Mo3VS8 (Imm2)

The starting structure is that of MoS2 (P6_3/mmc), with 1/4 of the Mo replaced by V in one ordered arrangement.

How was it computed?
The geometry is from PBE+D3(BJ) (VASP, 500 eV cutoff) under symmetry constraints.

Computing times, on virtual CPUs of a shared server
Method | k-points | One run
PBE+D3(BJ) (VASP) | 10×10×10 | 5.3 min on 12 CPUs
r2SCAN+rVV10 (VASP) | 10×10×10 | 11 min on 16 CPUs
One run is the wall time to compute the 12-atom cell from scratch, at fixed geometry with those k-points, plus any analysis of its bands, orbitals and charges, which differs between methods.

The density of states is a broadened average over interpolated bands, and can be 20% or more from the value at the Fermi level itself. The formation energy's elemental references include the S8 molecule. The k-mesh alone can make changes of about 3% in the density of states, so its trend here is hardly resolved.

Where are the atoms?
The crystal is orthorhombic (Imm2). Its primitive cell in extended XYZ format, in Å:
12
Lattice="0 0 -3.1464 5.4565 0 0 2.7282 -11.8592 1.5732" pbc="T T T"
S 6.408 -10.36 -1.573
S 1.813 -7.491 0
S 3.68 -1.499 0
S 1.818 -4.365 0
S 3.605 -10.334 0
S 4.546 -7.494 -1.573
S 0.876 -1.526 -1.573
S 4.541 -4.369 -1.573
V 4.543 0 -1.573
Mo 6.362 -5.927 -1.573
Mo 3.634 -5.932 0
Mo 1.827 0 0

What does the calculation predict?
Property | PBE+D3(BJ)
Formation energy (eV/atom) | −0.998
Volume per atom (Å³) | 16.97
Density of states within 0.4 eV of E_F (states/eV per atom) | 0.24

It has no band gap in PBE+D3(BJ), and the states at the Fermi level are mainly V d, Mo d and S p. The tight-binding model GFN1-xTB disagrees on the density of states within 0.4 eV of E_F, giving 0.46 states/eV per atom.